Pb5HgSSe5 (R3)

This crystal was derived from Cd5HgSSe5 (R3; itself made from CdSe by substitution) by replacing Cd by Pb.

How was it computed?
The geometry is from HSE06 (VASP, 450 eV cutoff) under symmetry constraints. Values from r2SCAN (VASP) and the machine-learned potential PET-MAD-S 1.6 follow a separate relaxation.

Computing times, on virtual CPUs of a shared AMD EPYC server
Method | k-points | One run
HSE06 (VASP) | 3×3×3 | not given
r2SCAN (VASP) | 4×4×4 | not given
GLLB-SC (GPAW) | 4×4×4 | 5.9 min on 2 CPUs
MS1 (VASP) | 4×4×4 | not given
M05-2X (VASP) | 2×2×2 | not given
PET-MAD-S 1.6 | n/a | under 1 s on 1 CPU
One run is the wall time to compute the 12-atom cell from scratch, at fixed geometry with those k-points, plus any analysis of its bands, orbitals and charges, which differs between methods. Semilocal runs correct the energies, forces and stresses of HSE06 (VASP) for a coarse k-mesh, and a single run's time leaves them out.

The cell's proportions changed by 32% as it relaxed. Spin-orbit coupling is left out of the properties listed below, though the crystal holds Hg and Pb. The formation energy's elemental references include the S8 molecule. The HSE06 k-mesh is coarse, which can put its gap about 0.05 eV off.

Where are the atoms?
The crystal is trigonal, R3 (No. 146, hexagonal axes), with a = 8.724 Å, c = 18.836 Å. Its sites are S 3a (0, 0, 0.3724); Se 9b (0.3031, 0.3024, 0.1928), 3a (0, 0, 0.6931), 3a (0, 0, 0.0168); Pb 3a (0, 0, 0.5180), 9b (0.3323, 0.3454, 0.0181), 3a (0, 0, 0.8493); Hg 3a (0, 0, 0.1662).

What is known of its stability?
At 0 K, PET-MAD-S 1.6 finds it unstable, with imaginary vibration at the zone centre (down to 31i cm⁻¹).

What does the calculation predict?
Property | Method and value
Band gap (eV) | HSE06 gives 1.07, r2SCAN gives 0.70
Formation energy (eV/atom) | HSE06 gives −0.447, r2SCAN gives −0.484, PET-MAD-S 1.6 gives −0.490
Volume per atom (Å³) | HSE06 gives 34.49, r2SCAN gives 34.46, PET-MAD-S 1.6 gives 34.46
Harmonic-mean electron mass (m_e) | r2SCAN gives 0.506

In HSE06 the gap is indirect. M05-2X typically makes a semiconductor's gap 2.1 eV too wide. The hybrid M05-2X in the program VASP disagrees on the band gap, giving 3.31 eV. PBEsol in the program Quantum ESPRESSO disagrees on the band gap, giving 0.35 eV.